Relaxed structures from a DFT study of W on Mg's site in MgF2 (P42/mnm)

They can include metastable forms and reference structures, such as a clean host or a free molecule. Learned potentials proposed many of the starting structures, and made any amorphous part.

A periodic cell (F52Mg25W, charge +4), relaxed in DD-RSH-CAM:
78
Lattice="9.2388 0 -3.0447 0 4.6194 -9.1341 4.6194 9.2388 0" pbc="T T T"
F 8.562 5.185 -10.952
F 10.204 8.222 -10.662
Mg 6.773 7.121 -10.647
F 8.428 10.02 -10.6
F 10.104 12.901 -10.638
Mg 11.384 11.421 -10.516
F 6.053 6.052 -9.184
F 7.899 7.731 -9.181
F 12.467 12.473 -9.193
Mg 4.69 4.66 -9.125
F 1.402 5.564 -9.121
F 10.615 6.003 -9.114
F 3.088 7.653 -9.127
Mg 4.33 9.089 -9.132
Mg 9.344 9.071 -9.093
F 5.386 11.578 -9.144
F 7.733 12.357 -9.139
W 4.872 13.361 -9.126
F 10.622 10.581 -9.022
Mg 9.234 4.622 -8.875
F 5.519 8.421 -7.742
F 3.658 10.151 -7.652
F 12.986 10.192 -7.705
F 5.497 3.694 -7.604
F 3.684 5.479 -7.624
Mg 6.948 6.959 -7.618
F 10.22 8.281 -7.552
F 8.413 10.021 -7.63
Mg 11.547 11.548 -7.559
F 1.081 3.814 -7.484
F 8.277 5.478 -7.514
Mg 2.405 6.933 -7.455
Mg 7.35 11.51 -7.427
Mg 4.689 9.287 -6.171
F 6.109 10.72 -6.184
Mg 4.664 4.707 -6.063
F 10.617 5.961 -6.14
F 6.022 6.084 -6.128
F 7.881 7.825 -6.115
F 7.846 3.135 -6.003
F 3.311 3.277 -5.98
Mg 9.211 4.559 -6.007
F 3.273 7.859 -6.046
Mg 9.308 9.18 -6.049
F 10.7 10.622 -6.007
F 5.586 8.367 -4.667
F 3.743 5.61 -4.555
Mg 11.365 6.801 -4.64
Mg 6.972 6.928 -4.635
F 8.377 10.163 -4.582
Mg 2.35 2.312 -4.544
Mg 6.767 2.456 -4.525
F 10.168 3.62 -4.526
F 0.899 3.655 -4.483
F 5.535 3.871 -4.508
F 8.36 5.479 -4.494
Mg 2.349 6.931 -4.531
F 10.219 8.335 -4.517
F 13.164 9.801 -4.237
Mg 4.626 9.239 -3.297
F 7.931 7.867 -3.156
F 3.269 3.245 -3.056
Mg 9.274 9.287 -3.058
F 1.389 1.38 -3.041
F 6.031 1.454 -2.995
F 7.84 3.15 -3.014
Mg 9.282 4.511 -3.027
Mg 4.596 4.76 -3.035
F 10.65 6.007 -3.006
F 6.076 6.134 -2.966
F 12.489 7.875 -3.009
F 3.28 7.84 -2.943
Mg 2.385 2.329 -1.653
Mg 7.327 6.875 -1.713
F 5.703 8.46 -1.637
F 3.687 0.861 -1.508
F 5.467 3.89 -1.457
F 3.623 5.549 -1.465

A periodic cell (F52Mg25W, charge +3, net moment 1 μB), relaxed in DD-RSH-CAM:
78
Lattice="9.2388 0 -3.0447 0 4.6194 -9.1341 4.6194 9.2388 0" pbc="T T T"
F 8.38 5.47 -10.727
F 10.2 8.27 -10.668
F 10.159 12.934 -10.664
Mg 6.778 7.064 -10.642
F 8.413 10.053 -10.625
Mg 11.407 11.428 -10.524
F 6.033 6.034 -9.166
F 10.632 6.001 -9.191
F 3.185 7.815 -9.152
F 7.845 7.769 -9.165
F 7.812 12.461 -9.154
F 12.452 12.477 -9.177
W 0.003 4.62 -9.127
Mg 4.649 4.628 -9.139
F 1.298 5.909 -9.137
Mg 9.283 9.115 -9.1
Mg 4.591 9.287 -9.149
F 6.017 10.714 -9.149
F 10.621 10.585 -9.036
Mg 9.237 4.614 -8.919
F 0.864 3.761 -7.688
F 3.685 5.545 -7.654
F 5.505 8.365 -7.669
F 12.975 10.199 -7.675
F 5.514 3.721 -7.613
Mg 6.915 6.937 -7.596
F 10.168 8.274 -7.576
F 8.386 10.049 -7.618
F 3.687 10.191 -7.644
Mg 7.096 11.424 -7.628
Mg 11.526 11.558 -7.569
F 8.299 5.495 -7.541
Mg 2.467 7.043 -7.512
F 10.614 5.964 -6.155
Mg 4.662 9.286 -6.153
F 6.043 10.686 -6.153
F 3.197 3.231 -6.144
Mg 4.598 4.661 -6.114
F 6.008 6.045 -6.096
F 7.856 7.812 -6.083
Mg 9.264 9.197 -6.064
F 7.821 3.171 -6.026
Mg 9.2 4.572 -6.026
F 3.249 7.894 -6.023
F 10.667 10.625 -6.034
Mg 11.395 6.814 -4.666
Mg 2.336 2.3 -4.61
Mg 6.767 2.433 -4.55
F 5.478 3.808 -4.561
F 3.696 5.583 -4.602
Mg 2.312 6.929 -4.567
Mg 6.949 6.92 -4.583
F 5.565 8.362 -4.638
F 8.348 10.136 -4.565
F 0.887 3.659 -4.504
F 10.175 3.666 -4.535
F 8.358 5.492 -4.509
F 10.179 8.313 -4.524
F 13.001 10.094 -4.489
Mg 4.626 9.243 -3.262
F 3.242 3.272 -3.142
Mg 4.58 4.742 -3.078
F 1.411 1.381 -3
F 6.051 1.396 -3.025
F 7.846 3.144 -3.03
Mg 9.272 4.57 -3.028
F 10.678 6.043 -3.026
F 6.018 6.09 -3.014
F 7.829 7.824 -3.013
F 3.231 7.856 -2.985
F 12.565 7.949 -3.041
Mg 9.214 9.229 -3.039
Mg 2.457 2.43 -1.654
F 5.45 3.805 -1.554
F 3.703 0.923 -1.515
F 3.663 5.588 -1.51
Mg 7.085 6.794 -1.536
F 5.48 8.39 -1.45

A periodic cell (F52Mg25W, charge +2, net moment 2 μB), relaxed in DD-RSH-CAM:
78
Lattice="9.2388 0 -3.0447 0 4.6194 -9.1341 4.6194 9.2388 0" pbc="T T T"
F 8.383 5.475 -10.675
F 10.18 8.293 -10.662
F 10.149 12.939 -10.659
Mg 6.826 7.023 -10.647
F 8.38 10.079 -10.637
Mg 11.461 11.471 -10.578
F 6.037 6.029 -9.158
F 10.64 6.013 -9.164
F 7.843 7.789 -9.156
F 12.445 12.469 -9.155
Mg 4.636 4.627 -9.137
F 1.371 5.979 -9.138
F 3.201 7.825 -9.145
Mg 9.27 9.162 -9.112
Mg 4.6 9.273 -9.145
F 10.627 10.612 -9.084
F 6.012 10.703 -9.144
F 7.804 12.467 -9.147
W 4.621 13.854 -9.134
Mg 9.253 4.601 -8.968
F 5.518 8.356 -7.655
F 12.961 10.18 -7.67
F 0.881 3.743 -7.586
F 5.512 3.72 -7.615
F 3.703 5.538 -7.635
F 8.32 5.505 -7.565
Mg 6.923 6.933 -7.601
Mg 2.412 6.999 -7.55
F 10.159 8.299 -7.591
F 8.362 10.09 -7.621
F 3.699 10.17 -7.633
Mg 7.03 11.473 -7.613
Mg 11.528 11.559 -7.592
F 3.208 3.222 -6.115
F 7.822 3.193 -6.057
Mg 4.61 4.644 -6.102
F 6.018 6.036 -6.093
F 10.626 5.992 -6.123
F 7.845 7.821 -6.085
F 3.237 7.865 -6.055
Mg 9.253 9.213 -6.077
Mg 4.648 9.264 -6.138
F 10.655 10.636 -6.063
F 6.041 10.665 -6.121
Mg 9.215 4.594 -6.04
Mg 2.335 2.299 -4.586
Mg 6.832 2.384 -4.566
F 5.501 3.767 -4.557
F 3.704 5.558 -4.587
Mg 2.312 6.929 -4.567
Mg 6.94 6.925 -4.577
Mg 11.452 6.859 -4.628
F 5.542 8.353 -4.613
F 8.351 10.137 -4.563
F 12.984 10.117 -4.591
F 0.902 3.677 -4.508
F 10.164 3.687 -4.545
F 8.345 5.502 -4.523
F 10.16 8.319 -4.543
Mg 4.609 9.257 -3.21
F 3.236 3.245 -3.094
Mg 4.593 4.696 -3.066
F 1.417 1.389 -3.022
F 6.059 1.391 -3.031
F 7.852 3.153 -3.034
Mg 9.262 4.585 -3.033
F 10.662 6.032 -3.033
F 6.02 6.068 -3.022
F 3.222 7.844 -3.015
F 7.826 7.828 -3.02
F 12.491 7.88 -3.04
Mg 9.227 9.23 -3.041
Mg 2.402 2.386 -1.6
F 3.714 0.918 -1.519
F 5.483 3.778 -1.541
F 3.682 5.564 -1.517
Mg 7.037 6.833 -1.531
F 5.481 8.383 -1.504

A periodic cell (F52Mg25W, charge +1, net moment 3 μB), relaxed in DD-RSH-CAM:
78
Lattice="9.2388 0 -3.0447 0 4.6194 -9.1341 4.6194 9.2388 0" pbc="T T T"
F 10.166 8.319 -10.654
F 10.143 12.945 -10.652
F 8.339 5.522 -10.581
Mg 6.882 6.978 -10.641
F 8.356 10.109 -10.643
Mg 11.496 11.501 -10.616
Mg 4.632 4.629 -9.133
F 6.029 6.037 -9.137
F 10.652 6.025 -9.145
F 1.457 6.059 -9.137
F 3.231 7.848 -9.138
F 7.838 7.82 -9.136
Mg 9.258 9.201 -9.12
Mg 4.623 9.266 -9.142
F 10.637 10.628 -9.109
F 6.018 10.696 -9.137
F 7.81 12.473 -9.139
F 12.45 12.46 -9.142
Mg 9.245 4.619 -9.015
F 12.965 10.164 -7.65
F 5.519 3.719 -7.614
F 3.718 5.537 -7.62
F 8.33 5.52 -7.57
Mg 6.929 6.938 -7.602
Mg 2.377 6.98 -7.578
F 10.156 8.32 -7.601
F 5.533 8.358 -7.635
F 8.356 10.119 -7.615
F 3.714 10.16 -7.623
Mg 6.996 11.508 -7.603
Mg 11.541 11.556 -7.606
F 0.913 3.718 -7.537
F 3.224 3.218 -6.096
F 7.827 3.209 -6.078
Mg 4.621 4.637 -6.095
Mg 9.233 4.605 -6.055
F 6.027 6.034 -6.091
F 10.639 6.008 -6.106
F 7.847 7.829 -6.086
F 3.235 7.855 -6.071
Mg 9.253 9.226 -6.082
Mg 4.641 9.258 -6.122
F 10.65 10.646 -6.081
F 6.047 10.655 -6.1
Mg 2.333 2.307 -4.571
Mg 6.878 2.355 -4.574
F 5.518 3.744 -4.562
F 10.16 3.703 -4.554
F 3.718 5.543 -4.576
Mg 2.318 6.931 -4.566
Mg 6.945 6.925 -4.576
Mg 11.497 6.883 -4.599
F 5.544 8.344 -4.607
F 10.156 8.326 -4.557
F 8.355 10.144 -4.563
F 12.96 10.146 -4.641
F 0.909 3.699 -4.527
F 8.341 5.505 -4.542
Mg 4.63 9.244 -3.162
F 3.237 3.235 -3.068
Mg 4.616 4.662 -3.057
F 1.425 1.404 -3.035
F 6.064 1.39 -3.039
F 7.856 3.167 -3.04
Mg 9.251 4.598 -3.035
F 6.036 6.043 -3.042
F 10.643 6.014 -3.04
F 3.222 7.838 -3.032
F 7.846 7.826 -3.041
F 12.417 7.804 -3.04
Mg 9.243 9.234 -3.044
Mg 2.378 2.362 -1.561
F 5.536 8.34 -1.596
F 3.731 0.918 -1.525
F 5.519 3.754 -1.534
F 3.708 5.544 -1.523
Mg 6.992 6.885 -1.537
W 0.007 0.002 -0.004

A periodic cell (F52Mg25W, net moment 2 μB), relaxed in DD-RSH-CAM:
78
Lattice="9.2388 0 -3.0447 0 4.6194 -9.1341 4.6194 9.2388 0" pbc="T T T"
W 9.241 4.619 -12.167
F 10.137 12.948 -10.65
Mg 6.917 6.933 -10.645
F 10.146 8.331 -10.647
F 8.338 10.13 -10.65
Mg 11.509 11.513 -10.629
F 8.304 5.55 -10.464
Mg 4.618 4.626 -9.132
F 6.001 6.043 -9.121
F 10.661 6.041 -9.119
F 1.485 6.091 -9.135
F 7.814 7.847 -9.121
F 3.237 7.858 -9.136
Mg 9.228 9.225 -9.124
Mg 4.632 9.255 -9.145
F 10.626 10.631 -9.121
F 6.033 10.656 -9.138
F 12.431 12.438 -9.121
F 7.834 12.456 -9.136
Mg 9.238 4.618 -9.047
F 12.955 10.148 -7.656
F 5.517 3.72 -7.615
F 3.718 5.53 -7.606
F 8.329 5.523 -7.567
Mg 6.924 6.932 -7.606
Mg 2.348 6.964 -7.587
F 5.524 8.346 -7.622
F 10.139 8.331 -7.607
F 3.714 10.147 -7.62
F 8.335 10.136 -7.611
Mg 6.946 11.548 -7.606
Mg 11.536 11.547 -7.607
F 0.938 3.69 -7.419
F 3.242 3.201 -6.08
F 7.813 3.225 -6.092
Mg 4.626 4.62 -6.089
Mg 9.229 4.606 -6.063
F 6.027 6.027 -6.089
F 10.636 6.009 -6.097
F 3.227 7.848 -6.082
F 7.836 7.831 -6.089
Mg 9.237 9.237 -6.089
Mg 4.634 9.252 -6.115
F 6.05 10.632 -6.086
F 10.621 10.656 -6.099
F 12.926 10.166 -4.759
Mg 2.327 2.31 -4.572
Mg 6.917 2.31 -4.573
F 5.528 3.721 -4.568
F 10.149 3.71 -4.559
F 3.725 5.527 -4.571
F 8.338 5.511 -4.557
Mg 2.312 6.929 -4.567
Mg 6.939 6.925 -4.572
Mg 11.514 6.893 -4.591
F 5.534 8.334 -4.612
F 10.145 8.327 -4.573
F 8.346 10.137 -4.563
F 0.907 3.709 -4.522
F 1.432 1.419 -3.057
F 3.237 3.227 -3.057
Mg 4.635 4.633 -3.055
F 6.049 6.011 -3.057
F 3.202 7.816 -3.059
F 7.862 7.815 -3.057
Mg 4.625 9.24 -3.133
F 6.029 1.402 -3.042
F 7.83 3.201 -3.041
Mg 9.231 4.603 -3.034
F 10.626 6 -3.042
F 12.378 7.766 -3.045
Mg 9.245 9.232 -3.047
F 5.558 8.309 -1.714
F 3.726 0.909 -1.528
Mg 2.355 2.345 -1.549
F 5.525 3.727 -1.529
F 3.718 5.526 -1.532
Mg 6.946 6.925 -1.533

A periodic cell (F52Mg25W, charge -2, net moment 4 μB), relaxed in DD-RSH-CAM:
78
Lattice="9.2388 0 -3.0447 0 4.6194 -9.1341 4.6194 9.2388 0" pbc="T T T"
F 9.228 6.38 -10.872
Mg 7.104 6.779 -10.663
F 8.351 10.116 -10.681
Mg 11.637 11.655 -10.655
F 10.074 12.89 -10.66
F 10.3 8.523 -10.646
F 7.591 4.986 -10.192
Mg 9.169 4.613 -9.165
Mg 4.604 4.687 -9.153
Mg 4.678 9.23 -9.162
Mg 9.286 9.251 -9.158
F 6.069 10.647 -9.172
F 7.88 7.824 -9.122
F 3.302 7.877 -9.146
F 10.625 10.684 -9.136
F 7.878 12.416 -9.134
F 5.857 6.201 -9.048
F 12.584 12.218 -9.006
Mg 2.261 6.893 -7.654
F 12.912 10.046 -7.659
F 5.562 3.75 -7.65
F 8.333 5.544 -7.592
Mg 6.925 6.944 -7.627
F 5.587 8.394 -7.6
F 10.189 8.356 -7.62
F 3.755 10.14 -7.642
F 8.334 10.112 -7.642
Mg 6.939 11.529 -7.607
Mg 11.541 11.513 -7.607
F 3.768 5.522 -7.546
F 5.538 12.782 -7.349
F 3.293 3.168 -6.096
F 7.82 3.25 -6.124
Mg 4.657 4.612 -6.104
Mg 9.264 4.636 -6.12
F 6.06 6.028 -6.086
F 10.666 6.052 -6.099
F 3.245 7.805 -6.114
F 7.859 7.833 -6.107
Mg 4.617 9.243 -6.125
Mg 9.249 9.24 -6.115
F 6.098 10.569 -6.074
F 10.542 10.715 -6.145
F 1.485 5.968 -5.966
F 12.735 10.113 -4.926
Mg 2.334 2.326 -4.597
Mg 6.936 2.322 -4.612
F 5.55 3.717 -4.596
F 10.205 3.807 -4.636
F 3.785 5.499 -4.557
F 8.357 5.538 -4.597
Mg 2.369 6.91 -4.574
Mg 6.962 6.928 -4.586
Mg 11.6 6.918 -4.571
F 5.542 8.301 -4.618
F 10.174 8.337 -4.628
F 8.379 10.129 -4.585
F 0.933 3.733 -4.546
F 1.42 1.395 -3.199
F 6.089 1.404 -3.095
F 3.262 3.202 -3.075
F 7.819 3.281 -3.137
Mg 9.303 4.609 -3.074
F 6.08 6.014 -3.067
F 10.633 6.046 -3.077
F 12.44 7.739 -3.098
F 3.287 7.756 -3.085
F 7.893 7.81 -3.093
Mg 4.629 9.234 -3.121
Mg 9.325 9.221 -3.08
Mg 4.687 4.581 -3.044
F 5.655 8.331 -1.689
F 3.842 0.929 -1.634
F 5.616 3.715 -1.55
F 3.771 5.492 -1.563
Mg 2.349 2.292 -1.523
Mg 7.007 6.91 -1.549
W 0.653 0.504 -0.134

A periodic cell (F52Mg25W, charge -3, net moment 3 μB), relaxed in DD-RSH-CAM:
78
Lattice="9.2388 0 -3.0447 0 4.6194 -9.1341 4.6194 9.2388 0" pbc="T T T"
F 9.011 6.279 -10.674
F 8.358 10.13 -10.693
F 9.977 12.848 -10.679
Mg 7.098 6.705 -10.637
F 10.26 8.484 -10.635
Mg 11.69 11.825 -10.618
F 7.447 4.728 -10.247
Mg 9.166 4.674 -9.251
Mg 4.566 4.696 -9.156
W 0.663 5.202 -9.211
F 3.318 7.901 -9.154
Mg 4.66 9.245 -9.154
Mg 9.295 9.264 -9.17
F 6.082 10.628 -9.174
F 5.911 6.179 -9.069
F 7.841 7.878 -9.087
F 10.647 10.708 -9.139
F 7.885 12.397 -9.127
F 12.665 12.189 -8.924
F 5.587 3.74 -7.662
Mg 2.304 6.835 -7.682
F 8.32 5.558 -7.64
Mg 6.92 6.967 -7.622
F 5.57 8.386 -7.588
F 10.202 8.384 -7.618
F 12.902 10.018 -7.629
F 8.348 10.126 -7.647
F 3.772 10.181 -7.628
Mg 6.94 11.53 -7.622
Mg 11.56 11.495 -7.59
F 3.895 5.557 -7.512
F 5.532 12.732 -7.325
Mg 9.264 4.663 -6.154
F 3.318 3.18 -6.117
F 7.826 3.259 -6.112
Mg 4.703 4.598 -6.096
F 6.099 6.017 -6.081
F 10.656 6.088 -6.121
F 3.26 7.82 -6.112
F 7.861 7.847 -6.107
Mg 4.613 9.263 -6.108
Mg 9.257 9.254 -6.121
F 6.129 10.557 -6.097
F 10.524 10.743 -6.145
F 1.502 5.983 -5.927
F 12.646 10.073 -4.949
F 10.223 3.881 -4.684
Mg 6.963 2.321 -4.592
Mg 2.341 2.367 -4.634
F 5.564 3.705 -4.582
F 0.954 3.778 -4.564
F 3.81 5.494 -4.557
F 8.352 5.55 -4.611
Mg 2.398 6.933 -4.579
Mg 6.958 6.93 -4.58
Mg 11.594 6.913 -4.576
F 5.538 8.284 -4.618
F 10.161 8.34 -4.63
F 8.396 10.147 -4.602
F 6.034 10.623 -3.345
F 6.088 1.401 -3.084
F 3.252 3.196 -3.089
F 7.823 3.28 -3.121
Mg 9.333 4.588 -3.082
F 6.086 5.995 -3.069
F 10.631 6.048 -3.094
F 3.303 7.742 -3.081
F 12.453 7.726 -3.133
F 7.87 7.826 -3.11
Mg 9.302 9.229 -3.089
Mg 4.665 9.258 -3.053
Mg 4.68 4.562 -3.032
F 5.654 8.295 -1.665
F 3.869 0.955 -1.645
F 3.768 5.492 -1.573
Mg 7.002 6.916 -1.551
Mg 2.234 2.229 -1.512
F 5.605 3.706 -1.542

A periodic cell (F52Mg25W, net moment 4 μB), relaxed in DD-RSH-CAM:
78
Lattice="9.2388 0 -3.0447 0 4.6194 -9.1341 4.6194 9.2388 0" pbc="T T T"
Mg 6.867 6.978 -10.591
F 10.144 8.316 -10.637
F 8.367 10.119 -10.644
Mg 11.502 11.519 -10.622
F 10.146 12.958 -10.632
F 8.159 5.682 -10.169
F 6.029 10.68 -9.151
F 7.814 12.462 -9.15
Mg 4.603 4.634 -9.129
F 10.667 6.028 -9.116
F 1.477 6.077 -9.14
F 5.897 6.107 -9.073
F 3.229 7.856 -9.137
F 7.75 7.944 -9.074
Mg 9.233 9.221 -9.113
Mg 4.624 9.266 -9.146
F 10.632 10.627 -9.114
F 12.445 12.424 -9.112
Mg 9.204 4.648 -9.005
F 12.96 10.145 -7.654
F 5.514 3.716 -7.617
F 3.687 5.513 -7.599
Mg 6.91 6.944 -7.597
Mg 2.345 6.963 -7.586
F 10.135 8.322 -7.607
F 5.508 8.37 -7.619
F 3.706 10.163 -7.63
F 8.356 10.162 -7.597
Mg 6.957 11.541 -7.614
Mg 11.54 11.543 -7.6
F 0.901 3.722 -7.474
F 8.315 5.529 -7.499
F 3.221 3.215 -6.091
F 7.826 3.2 -6.077
Mg 4.621 4.623 -6.093
F 6.019 6.021 -6.089
F 10.65 6.001 -6.094
F 7.844 7.836 -6.089
F 3.213 7.856 -6.083
Mg 9.242 9.235 -6.085
Mg 4.624 9.261 -6.129
F 10.642 10.642 -6.087
F 6.037 10.658 -6.102
Mg 9.239 4.596 -6.049
F 5.548 8.329 -4.679
F 12.962 10.136 -4.704
Mg 2.323 2.314 -4.579
Mg 6.906 2.316 -4.564
F 5.507 3.696 -4.581
F 3.728 5.535 -4.571
F 8.355 5.487 -4.559
Mg 2.312 6.929 -4.567
Mg 6.953 6.914 -4.582
Mg 11.518 6.895 -4.592
F 10.176 8.344 -4.579
F 8.349 10.141 -4.561
F 0.903 3.712 -4.525
F 10.157 3.695 -4.548
Mg 4.659 9.209 -3.173
F 1.418 1.434 -3.066
F 3.231 3.231 -3.064
Mg 4.63 4.636 -3.065
F 6.113 5.914 -3.104
F 3.196 7.83 -3.062
F 7.966 7.751 -3.105
F 6.049 1.395 -3.028
F 7.835 3.177 -3.027
Mg 9.239 4.592 -3.032
F 10.634 6.001 -3.041
F 12.387 7.781 -3.038
Mg 9.26 9.224 -3.05
F 5.703 8.175 -2.009
Mg 2.361 2.338 -1.556
Mg 6.995 6.879 -1.587
F 3.717 0.899 -1.546
F 5.496 3.739 -1.534
F 3.718 5.541 -1.541
W 4.622 9.237 -0.001

A periodic cell (F52Mg25W, charge -3, net moment 3 μB), relaxed in HSE06:
78
Lattice="9.2388 0 -3.0447 0 4.6194 -9.1341 4.6194 9.2388 0" pbc="T T T"
F 9.016 6.312 -10.681
F 8.37 10.132 -10.699
F 9.959 12.827 -10.684
Mg 7.068 6.742 -10.645
F 10.306 8.482 -10.639
Mg 11.71 11.841 -10.627
F 7.428 4.739 -10.26
Mg 9.176 4.678 -9.264
Mg 4.558 4.699 -9.163
W 0.629 5.189 -9.223
F 3.297 7.866 -9.17
Mg 4.646 9.226 -9.151
Mg 9.311 9.266 -9.175
F 6.079 10.599 -9.179
F 10.653 10.719 -9.151
F 5.88 6.199 -9.073
F 7.848 7.892 -9.092
F 7.894 12.398 -9.121
F 12.711 12.189 -8.916
F 5.609 3.756 -7.679
F 8.316 5.564 -7.651
Mg 2.276 6.806 -7.705
F 8.351 10.124 -7.651
Mg 6.918 6.969 -7.621
F 5.565 8.386 -7.582
F 10.226 8.379 -7.623
F 12.87 10.007 -7.605
F 3.748 10.188 -7.636
Mg 6.938 11.515 -7.629
Mg 11.562 11.505 -7.59
F 3.871 5.567 -7.518
F 5.507 12.712 -7.372
Mg 9.276 4.667 -6.158
F 3.323 3.183 -6.136
F 7.853 3.258 -6.103
Mg 4.703 4.596 -6.102
F 6.098 6.005 -6.082
F 10.651 6.099 -6.118
F 3.261 7.815 -6.132
F 7.872 7.848 -6.105
Mg 4.596 9.271 -6.099
Mg 9.265 9.251 -6.12
F 6.122 10.544 -6.091
F 10.506 10.765 -6.139
F 1.5 5.96 -5.937
F 12.595 10.007 -4.903
F 10.258 3.88 -4.68
Mg 6.974 2.32 -4.581
Mg 2.351 2.37 -4.633
F 5.574 3.704 -4.584
F 0.978 3.784 -4.577
F 3.804 5.492 -4.56
F 8.365 5.558 -4.603
Mg 2.409 6.933 -4.586
Mg 6.955 6.93 -4.577
Mg 11.617 6.93 -4.57
F 5.532 8.281 -4.608
F 10.174 8.336 -4.624
F 8.383 10.153 -4.604
F 6.022 10.624 -3.334
F 6.057 1.413 -3.081
F 3.261 3.194 -3.082
F 7.819 3.31 -3.107
Mg 9.356 4.592 -3.081
F 6.08 5.986 -3.063
F 10.657 6.072 -3.07
F 3.339 7.728 -3.082
F 7.858 7.843 -3.104
F 12.525 7.771 -3.141
Mg 9.292 9.233 -3.088
Mg 4.681 4.555 -3.029
Mg 4.662 9.255 -3.025
F 3.827 0.961 -1.641
F 3.761 5.489 -1.566
F 5.636 8.279 -1.617
Mg 2.198 2.208 -1.514
F 5.625 3.69 -1.536
Mg 7.006 6.909 -1.543

A periodic cell (F52Mg25W, net moment 4 μB), relaxed in HSE06:
78
Lattice="9.2388 0 -3.0447 0 4.6194 -9.1341 4.6194 9.2388 0" pbc="T T T"
Mg 6.865 6.981 -10.606
F 10.149 8.311 -10.637
F 8.369 10.121 -10.641
Mg 11.501 11.52 -10.618
F 10.155 12.955 -10.629
F 8.162 5.678 -10.192
Mg 4.601 4.635 -9.13
F 10.662 6.016 -9.117
F 1.473 6.073 -9.14
F 5.883 6.112 -9.079
F 3.23 7.86 -9.136
F 7.746 7.955 -9.079
Mg 9.236 9.216 -9.11
Mg 4.621 9.267 -9.145
F 10.627 10.619 -9.108
F 6.02 10.67 -9.149
F 12.457 12.427 -9.112
F 7.825 12.468 -9.149
Mg 9.21 4.642 -9.017
F 5.521 3.713 -7.62
F 3.678 5.517 -7.599
Mg 6.911 6.941 -7.601
Mg 2.344 6.964 -7.581
F 10.14 8.313 -7.602
F 5.514 8.363 -7.617
F 3.698 10.169 -7.628
F 8.355 10.167 -7.596
F 12.95 10.155 -7.648
Mg 6.959 11.538 -7.622
Mg 11.539 11.547 -7.596
F 0.913 3.71 -7.485
F 8.308 5.532 -7.506
F 3.226 3.221 -6.096
F 7.832 3.204 -6.073
Mg 4.621 4.623 -6.096
Mg 9.241 4.592 -6.053
F 6.013 6.017 -6.089
F 10.643 5.993 -6.099
F 7.85 7.84 -6.09
F 3.22 7.865 -6.079
Mg 9.242 9.234 -6.082
Mg 4.622 9.265 -6.125
F 10.637 10.636 -6.083
F 6.031 10.653 -6.105
F 5.555 8.325 -4.672
F 12.95 10.148 -4.693
Mg 2.324 2.31 -4.582
Mg 6.904 2.319 -4.556
F 5.508 3.69 -4.582
F 3.722 5.544 -4.576
F 8.349 5.495 -4.561
Mg 2.312 6.929 -4.567
Mg 6.952 6.916 -4.577
Mg 11.519 6.894 -4.597
F 10.185 8.34 -4.579
F 8.342 10.145 -4.558
F 0.913 3.702 -4.53
F 10.165 3.688 -4.55
Mg 4.653 9.215 -3.16
F 1.406 1.43 -3.066
F 3.236 3.239 -3.07
Mg 4.627 4.641 -3.068
F 6.117 5.902 -3.099
F 7.98 7.746 -3.099
F 3.2 7.841 -3.061
F 6.038 1.39 -3.03
F 7.843 3.187 -3.029
Mg 9.242 4.59 -3.034
F 10.633 5.997 -3.042
F 12.39 7.785 -3.038
Mg 9.262 9.223 -3.048
F 5.701 8.179 -1.986
Mg 2.362 2.337 -1.56
Mg 6.998 6.876 -1.572
F 3.708 0.902 -1.549
F 5.494 3.736 -1.537
F 3.714 5.547 -1.542
W 4.623 9.237 -0.003

A periodic cell (F52Mg25W, charge -1, net moment 1 μB), relaxed in DD-RSH-CAM:
78
Lattice="9.2388 0 -3.0447 0 4.6194 -9.1341 4.6194 9.2388 0" pbc="T T T"
Mg 6.959 6.925 -10.656
F 8.319 10.139 -10.657
Mg 11.566 11.569 -10.679
F 10.151 12.962 -10.655
F 10.147 8.359 -10.619
F 8.408 5.702 -10.372
Mg 4.637 9.257 -9.152
F 10.64 10.658 -9.151
Mg 4.614 4.63 -9.132
Mg 9.254 4.633 -9.063
F 6.009 6.041 -9.126
F 10.692 6.067 -9.081
F 3.26 7.876 -9.131
F 7.792 7.898 -9.096
Mg 9.223 9.261 -9.13
F 6.057 10.616 -9.123
F 7.88 12.43 -9.149
F 12.449 12.45 -9.108
W 4.618 13.851 -9.132
F 1.548 6.145 -9.024
F 12.953 10.149 -7.669
F 5.533 3.728 -7.625
F 3.759 5.537 -7.578
F 8.325 5.523 -7.556
Mg 6.924 6.933 -7.614
Mg 2.364 6.981 -7.557
F 5.518 8.338 -7.611
F 10.129 8.348 -7.614
F 3.729 10.159 -7.621
F 8.327 10.159 -7.611
Mg 11.537 11.544 -7.619
Mg 6.94 11.594 -7.615
F 1.096 3.8 -7.326
F 3.289 3.172 -6.051
F 7.807 3.208 -6.091
Mg 4.642 4.602 -6.082
Mg 9.216 4.587 -6.067
F 6.037 6.016 -6.087
F 10.617 5.986 -6.115
F 7.823 7.835 -6.094
F 3.243 7.865 -6.067
Mg 9.219 9.249 -6.098
Mg 4.645 9.264 -6.113
F 6.053 10.642 -6.089
F 10.573 10.677 -6.128
F 12.768 10.052 -4.852
Mg 2.323 2.306 -4.562
Mg 6.921 2.257 -4.565
F 5.534 3.693 -4.569
F 10.132 3.694 -4.559
F 3.733 5.503 -4.566
F 8.342 5.512 -4.569
Mg 2.311 6.926 -4.568
Mg 6.937 6.918 -4.567
Mg 11.494 6.867 -4.623
F 5.536 8.327 -4.624
F 10.1 8.313 -4.603
F 8.327 10.123 -4.555
F 0.907 3.701 -4.511
F 12.311 7.703 -3.158
F 1.413 1.401 -3.071
F 7.804 3.234 -3.057
Mg 4.638 4.59 -3.051
F 6.068 5.955 -3.084
F 10.6 5.974 -3.05
F 3.17 7.784 -3.099
F 7.851 7.809 -3.054
Mg 4.606 9.217 -3.116
F 5.98 1.42 -3.033
F 3.221 3.192 -3.029
Mg 9.224 4.593 -3.028
Mg 9.246 9.221 -3.048
F 5.455 8.152 -1.806
F 3.712 5.489 -1.561
F 3.711 0.889 -1.525
Mg 2.296 2.284 -1.501
F 5.542 3.711 -1.524
Mg 6.902 6.925 -1.525
